Relaxed structures: LaNbO4

In LaNbO4, one La atom in 4 was replaced by Sr, Zr or Ba. All runs used one cell of 24 atoms, in which the atoms and the lattice relaxed.

Sr substituting for La in LaNbO4 (I41/a), 1 in 4, spin-polarized, relaxed in PBE (Quantum ESPRESSO):
24
Lattice="-3.8543 -5.8823 0.1256 -3.8543 5.8823 0.1256 -0.2526 0 -7.7116" pbc="T T T"
O -3.494 -3.417 -6.997
O -6.658 -0.425 -6.966
Nb -1.196 1.472 -6.738
La -5.041 1.471 -6.567
O -2.731 2.471 -6.401
O -3.45 -0.477 -6.286
O -0.868 0.485 -5.19
O -5.413 3.37 -4.974
Nb -3.049 -1.464 -4.726
Sr -6.903 -1.467 -4.6
O -4.539 -2.512 -4.352
O -5.229 0.485 -4.261
O -2.647 -0.477 -3.165
O -3.366 2.471 -3.05
La -4.911 -4.411 -2.759
Nb -4.901 1.472 -2.713
O -2.603 -3.417 -2.454
O -7.148 -0.425 -2.234
O -4.505 0.463 -1.172
O -5.216 -2.469 -1.14
La -2.922 -1.477 -0.87
Nb -2.922 4.403 -0.87
O -1.34 0.463 -0.568
O -4.483 3.413 -0.474

Zr substituting for La in LaNbO4 (I41/a), 1 in 4, spin-polarized, relaxed in PBE (Quantum ESPRESSO):
24
Lattice="-3.6202 -5.6842 0.0177 -3.6202 5.6842 0.0177 -0.4554 0 -7.8036" pbc="T T T"
O -3.531 -3.318 -7.058
O -6.504 -0.584 -6.891
La -4.925 1.482 -6.771
Nb -1.328 1.185 -6.741
O -3.141 -0.297 -6.6
O -2.678 2.394 -6.285
O -5.016 3.467 -5.216
O -0.871 0.327 -5.086
Nb -3 -1.186 -4.864
Zr -3 4.22 -4.864
O -5.128 0.327 -4.642
O -4.603 -2.217 -4.494
O -3.322 2.394 -3.443
O -2.859 -0.297 -3.128
Nb -4.672 1.185 -2.987
La -4.695 -4.202 -2.94
O -6.736 -0.584 -2.802
O -2.469 -3.318 -2.67
O -5.007 -2.381 -1.27
O -4.623 0.371 -1.216
La -2.772 -1.465 -0.962
Nb -6.392 -1.178 -0.944
O -0.921 0.371 -0.709
O -4.157 3.303 -0.637

Ba substituting for La in LaNbO4 (I41/a), 1 in 4, spin-polarized, relaxed in PBE (Quantum ESPRESSO):
24
Lattice="-3.8877 -5.9501 0.1206 -3.8877 5.9501 0.1206 -0.2671 0 -7.7843" pbc="T T T"
O -3.557 -3.487 -7.117
O -6.722 -0.403 -7.107
Nb -1.233 1.483 -6.842
La -5.101 1.487 -6.66
O -2.779 2.477 -6.561
O -3.545 -0.516 -6.355
O -0.965 0.55 -5.253
O -5.539 3.392 -5.074
Nb -3.083 -1.458 -4.775
Ba -6.97 -1.476 -4.654
O -4.514 -2.558 -4.355
O -5.201 0.55 -4.297
O -2.62 -0.516 -3.194
O -3.387 2.477 -2.988
La -4.952 -4.463 -2.768
Nb -4.932 1.483 -2.707
O -2.609 -3.487 -2.433
O -7.219 -0.403 -2.201
O -5.254 -2.471 -1.189
O -4.516 0.463 -1.181
La -2.949 -1.5 -0.883
Nb -2.949 4.436 -0.883
O -1.382 0.463 -0.584
O -4.532 3.479 -0.456
